Relaxed structures: Zn2PN3

In Zn2PN3, one Zn atom in 12 was replaced by Sn, Pt or Pb. All runs used one cell of 36 atoms, in which the atoms and the lattice relaxed.

Sn substituting for Zn in Zn2PN3 (Cmc21), 1 in 12, relaxed in HSE06:
36
Lattice="-4.7678 2.8173 -4.9992 4.6691 2.7373 -4.9504 0.021 -5.5253 -4.9586" pbc="T T T"
Zn -1.611 -0.855 -12.464
Zn 1.53 -0.926 -12.356
P -0.08 1.886 -12.443
N -0.159 2.118 -10.749
N -1.254 -1.044 -10.467
N 1.407 -1.102 -10.37
P 0.054 -1.874 -10.017
Sn -3.249 -1.814 -9.956
Zn 1.516 0.89 -9.971
P -0.086 3.616 -10.008
Zn 3.185 -1.895 -9.924
Zn -1.642 0.895 -9.938
N -0.031 -2.09 -8.339
N -0.069 3.412 -8.299
N 3.359 -1.722 -7.906
N -1.409 1.115 -7.93
N 1.298 1.081 -7.937
N -3.35 -1.672 -7.68
P -0.091 -3.577 -7.543
Zn 1.55 -0.881 -7.461
Zn -3.241 1.913 -7.522
P -0.043 1.89 -7.536
Zn 3.11 1.868 -7.458
Zn -1.549 -0.818 -7.367
N -0.375 -3.172 -5.979
N -0.005 2.137 -5.826
N -3.357 1.554 -5.507
N 1.333 -1.102 -5.441
N 3.365 1.654 -5.422
N -1.371 -0.95 -5.35
P -0.066 -1.837 -5.058
Zn -1.542 0.942 -4.978
Zn 1.535 0.874 -4.947
N 0.016 -2.17 -3.331
N -1.408 1.088 -3.013
N 1.274 1.115 -2.908

Sn substituting for Zn in Zn2PN3 (Cmc21), 1 in 12, relaxed in PBEsol:
36
Lattice="-4.7329 2.788 -5.0031 4.6551 2.7253 -4.9642 0.0162 -5.5012 -4.9769" pbc="T T T"
Zn -1.589 -0.868 -12.492
P -0.071 1.857 -12.464
Zn 1.524 -0.934 -12.39
N -0.16 2.068 -10.757
N -1.224 -1.014 -10.519
N 1.439 -1.1 -10.406
P 0.069 -1.86 -10.046
Sn -3.222 -1.824 -9.977
Zn 1.513 0.876 -9.99
P -0.072 3.581 -10.031
Zn 3.181 -1.902 -9.942
Zn -1.628 0.877 -9.947
N -0.03 -2.065 -8.35
N -0.053 3.405 -8.308
N -1.405 1.094 -7.955
N 1.318 1.062 -7.966
N 3.326 -1.719 -7.943
N -3.32 -1.683 -7.682
P -0.085 -3.57 -7.567
Zn 1.543 -0.88 -7.471
Zn -3.218 1.889 -7.531
P -0.031 1.869 -7.549
Zn 3.107 1.853 -7.467
Zn -1.539 -0.819 -7.389
N -0.345 -3.194 -5.977
N 0.004 2.107 -5.827
N 1.339 -1.087 -5.463
N -3.324 1.508 -5.547
N -1.381 -0.953 -5.386
N 3.337 1.654 -5.449
P -0.064 -1.828 -5.069
Zn -1.522 0.931 -4.982
Zn 1.533 0.868 -4.953
N 0.009 -2.141 -3.331
N -1.408 1.071 -3.024
N 1.291 1.098 -2.927

Sn substituting for Zn in Zn2PN3 (Cmc21), 1 in 12, relaxed in r2SCAN:
36
Lattice="-4.7511 2.8058 -5.002 4.6635 2.7332 -4.9595 0.02 -5.5196 -4.9701" pbc="T T T"
Zn -1.6 -0.862 -12.485
P -0.076 1.872 -12.455
Zn 1.529 -0.931 -12.375
N -0.163 2.094 -10.755
N -1.234 -1.032 -10.499
N 1.425 -1.106 -10.389
P 0.064 -1.869 -10.035
Sn -3.229 -1.831 -9.967
Zn 1.517 0.881 -9.985
P -0.079 3.599 -10.024
Zn 3.19 -1.903 -9.939
Zn -1.636 0.883 -9.947
N -0.031 -2.08 -8.349
N -0.06 3.411 -8.307
N 1.307 1.074 -7.954
N 3.346 -1.723 -7.927
N -1.405 1.107 -7.945
N -3.337 -1.678 -7.676
P -0.087 -3.576 -7.559
Zn 1.551 -0.88 -7.47
Zn -3.229 1.905 -7.532
P -0.036 1.881 -7.545
Zn 3.109 1.863 -7.466
Zn -1.547 -0.814 -7.379
N -0.354 -3.185 -5.981
N 0 2.125 -5.829
N 1.335 -1.097 -5.454
N -3.341 1.525 -5.532
N -1.374 -0.953 -5.367
N 3.354 1.654 -5.438
P -0.064 -1.834 -5.067
Zn -1.532 0.935 -4.982
Zn 1.537 0.871 -4.954
N 0.012 -2.158 -3.331
N -1.407 1.084 -3.018
N 1.28 1.11 -2.921

Pt substituting for Zn in Zn2PN3 (Cmc21), 1 in 12, relaxed in HSE06:
36
Lattice="-4.7136 2.7357 -4.9452 4.693 2.8335 -4.8726 -0.0964 -5.5032 -4.8723" pbc="T T T"
P -0.07 1.921 -12.371
Zn 1.463 -0.843 -12.251
Zn -1.658 -0.802 -12.225
N -0.067 2.119 -10.666
N 1.307 -1.036 -10.251
N -1.332 -0.879 -10.198
Pt -2.943 -2.088 -9.858
P -0.135 3.615 -9.875
P -0.039 -1.8 -9.821
Zn 3.127 -1.827 -9.809
Zn 1.505 0.93 -9.812
Zn -1.649 0.999 -9.783
N -0.054 -2.083 -8.152
N -0.073 3.424 -8.173
N -3.352 -1.705 -7.855
N 3.31 -1.62 -7.817
N -1.41 1.13 -7.782
N 1.29 1.128 -7.811
P -0.121 -3.59 -7.356
Zn -3.254 1.853 -7.396
P -0.054 1.921 -7.403
Zn -1.592 -0.831 -7.338
Zn 1.499 -0.825 -7.344
Zn 3.08 1.939 -7.34
N -0.269 -3.27 -5.752
N -0.02 2.19 -5.715
N -3.497 1.55 -5.407
N -1.435 -0.986 -5.328
N 1.257 -1.036 -5.35
N 3.245 1.677 -5.332
P -0.104 -1.834 -4.975
Zn -1.601 0.943 -4.902
Zn 1.467 0.912 -4.854
N -0.056 -2.123 -3.278
N -1.321 1.055 -2.926
N 1.363 1.11 -2.806

Pt substituting for Zn in Zn2PN3 (Cmc21), 1 in 12, relaxed in PBEsol:
36
Lattice="-4.6907 2.7192 -4.9669 4.66 2.8174 -4.8837 -0.1016 -5.4726 -4.8897" pbc="T T T"
P -0.085 1.905 -12.412
Zn 1.433 -0.838 -12.292
Zn -1.672 -0.805 -12.246
N -0.086 2.083 -10.697
N 1.303 -1.022 -10.297
N -1.35 -0.863 -10.24
Pt -2.93 -2.102 -9.889
P -0.049 -1.786 -9.853
P -0.151 3.59 -9.907
Zn 3.104 -1.821 -9.831
Zn 1.485 0.924 -9.844
Zn -1.653 0.999 -9.806
N -0.064 -2.052 -8.171
N -0.08 3.426 -8.192
N -3.321 -1.697 -7.885
N 3.267 -1.624 -7.85
N 1.293 1.113 -7.852
N -1.422 1.118 -7.821
P -0.133 -3.574 -7.381
Zn -1.589 -0.82 -7.354
Zn 1.48 -0.822 -7.365
Zn -3.242 1.854 -7.411
P -0.057 1.907 -7.429
Zn 3.058 1.927 -7.351
N -0.267 -3.271 -5.764
N -0.019 2.161 -5.73
N -1.444 -0.969 -5.359
N 1.259 -1.02 -5.382
N -3.468 1.524 -5.447
N 3.205 1.677 -5.357
P -0.107 -1.82 -4.993
Zn -1.59 0.947 -4.906
Zn 1.447 0.906 -4.869
N -0.06 -2.093 -3.284
N -1.333 1.037 -2.94
N 1.361 1.099 -2.846

Pt substituting for Zn in Zn2PN3 (Cmc21), 1 in 12, relaxed in r2SCAN:
36
Lattice="-4.7098 2.7291 -4.9585 4.6806 2.826 -4.8778 -0.0998 -5.4922 -4.8833" pbc="T T T"
P -0.087 1.915 -12.391
Zn 1.449 -0.843 -12.276
Zn -1.677 -0.806 -12.238
N -0.09 2.099 -10.681
N 1.307 -1.032 -10.277
N -1.336 -0.875 -10.223
Pt -2.937 -2.113 -9.863
P -0.15 3.602 -9.894
P -0.04 -1.794 -9.841
Zn 3.119 -1.828 -9.825
Zn 1.496 0.927 -9.834
Zn -1.663 0.992 -9.796
N -0.059 -2.068 -8.166
N -0.08 3.427 -8.185
N -3.346 -1.697 -7.855
N 3.292 -1.625 -7.837
N -1.418 1.128 -7.802
N 1.288 1.121 -7.835
P -0.128 -3.584 -7.372
Zn 1.491 -0.825 -7.358
Zn -3.256 1.859 -7.41
P -0.057 1.915 -7.419
Zn -1.594 -0.821 -7.348
Zn 3.068 1.935 -7.349
N -0.272 -3.269 -5.764
N -0.017 2.179 -5.726
N 1.256 -1.033 -5.367
N -3.491 1.522 -5.437
N -1.44 -0.977 -5.344
N 3.23 1.677 -5.346
P -0.109 -1.829 -4.987
Zn -1.598 0.948 -4.906
Zn 1.458 0.908 -4.866
N -0.062 -2.111 -3.282
N -1.326 1.048 -2.933
N 1.359 1.108 -2.833

Pb substituting for Zn in Zn2PN3 (Cmc21), 1 in 12, relaxed in HSE06:
36
Lattice="-4.753 2.7745 -4.9623 4.7316 2.753 -4.9541 0.0083 -5.5612 -4.9766" pbc="T T T"
Zn -1.553 -0.905 -12.48
Zn 1.575 -0.96 -12.35
P -0.044 1.841 -12.39
N -0.189 2.068 -10.71
N -1.125 -0.988 -10.518
N 1.483 -1.159 -10.358
Pb -3.184 -1.909 -9.958
P 0.098 -1.889 -10.027
Zn 1.559 0.852 -9.981
P -0.037 3.559 -9.998
Zn 3.226 -1.936 -9.929
Zn -1.601 0.862 -9.903
N -0.028 -2.117 -8.333
N -0.013 3.393 -8.282
N 3.392 -1.72 -7.935
N -1.365 1.09 -7.901
N 1.344 1.069 -7.927
P -0.063 -3.617 -7.558
N -3.374 -1.706 -7.569
Zn 1.578 -0.899 -7.459
Zn -3.221 1.842 -7.511
P 0 1.875 -7.515
Zn 3.156 1.874 -7.459
Zn -1.556 -0.842 -7.361
N -0.249 -3.275 -5.931
N 0.018 2.139 -5.805
N -3.369 1.388 -5.551
N 1.339 -1.121 -5.43
N -1.366 -1.022 -5.358
N 3.406 1.671 -5.427
P -0.049 -1.874 -5.042
Zn -1.534 0.889 -4.969
Zn 1.57 0.872 -4.955
N 0.007 -2.19 -3.329
N -1.387 1.099 -2.996
N 1.31 1.113 -2.91

Pb substituting for Zn in Zn2PN3 (Cmc21), 1 in 12, relaxed in PBEsol:
36
Lattice="-4.7215 2.7545 -4.9746 4.7051 2.7379 -4.9683 0.0064 -5.5306 -4.9925" pbc="T T T"
Zn -1.546 -0.907 -12.509
Zn 1.562 -0.962 -12.386
P -0.043 1.822 -12.423
N -0.183 2.029 -10.727
N -1.116 -0.965 -10.565
N 1.498 -1.145 -10.4
P 0.104 -1.872 -10.057
Pb -3.161 -1.907 -9.973
Zn 1.548 0.846 -9.997
P -0.032 3.536 -10.026
Zn 3.217 -1.934 -9.949
Zn -1.6 0.851 -9.92
N -0.025 -2.087 -8.348
N -0.008 3.39 -8.297
N 3.353 -1.717 -7.966
N 1.354 1.052 -7.96
N -1.371 1.074 -7.934
P -0.062 -3.603 -7.581
N -3.339 -1.71 -7.592
Zn 1.565 -0.895 -7.471
Zn -3.203 1.836 -7.525
P 0.002 1.857 -7.535
Zn 3.143 1.859 -7.472
Zn -1.544 -0.839 -7.384
N -0.251 -3.273 -5.943
N 0.021 2.109 -5.813
N -3.332 1.367 -5.585
N 1.343 -1.103 -5.457
N 3.371 1.666 -5.456
N -1.377 -1.008 -5.391
P -0.052 -1.858 -5.057
Zn -1.515 0.89 -4.977
Zn 1.561 0.866 -4.962
N 0.001 -2.157 -3.33
N -1.391 1.08 -3.012
N 1.319 1.096 -2.931

Pb substituting for Zn in Zn2PN3 (Cmc21), 1 in 12, relaxed in r2SCAN:
36
Lattice="-4.7379 2.764 -4.9673 4.7233 2.748 -4.9624 0.0068 -5.5519 -4.9868" pbc="T T T"
Zn -1.549 -0.909 -12.499
Zn 1.573 -0.964 -12.37
P -0.043 1.829 -12.404
N -0.192 2.049 -10.719
N -1.111 -0.975 -10.547
N 1.495 -1.159 -10.379
Pb -3.165 -1.92 -9.962
P 0.105 -1.882 -10.045
Zn 1.559 0.846 -9.993
P -0.033 3.546 -10.015
Zn 3.227 -1.94 -9.942
Zn -1.601 0.853 -9.912
N -0.026 -2.105 -8.342
N -0.008 3.392 -8.291
N 3.377 -1.72 -7.953
N -1.365 1.082 -7.917
N 1.35 1.062 -7.945
P -0.061 -3.614 -7.572
N -3.361 -1.711 -7.569
Zn 1.576 -0.898 -7.468
Zn -3.211 1.839 -7.521
P 0.003 1.866 -7.526
Zn 3.152 1.869 -7.469
Zn -1.554 -0.84 -7.372
N -0.241 -3.281 -5.936
N 0.021 2.126 -5.809
N -3.355 1.366 -5.572
N 1.341 -1.114 -5.445
N -1.369 -1.02 -5.374
N 3.393 1.671 -5.443
P -0.049 -1.869 -5.05
Zn -1.526 0.886 -4.975
Zn 1.569 0.868 -4.962
N 0.004 -2.177 -3.33
N -1.387 1.093 -3.004
N 1.315 1.107 -2.923
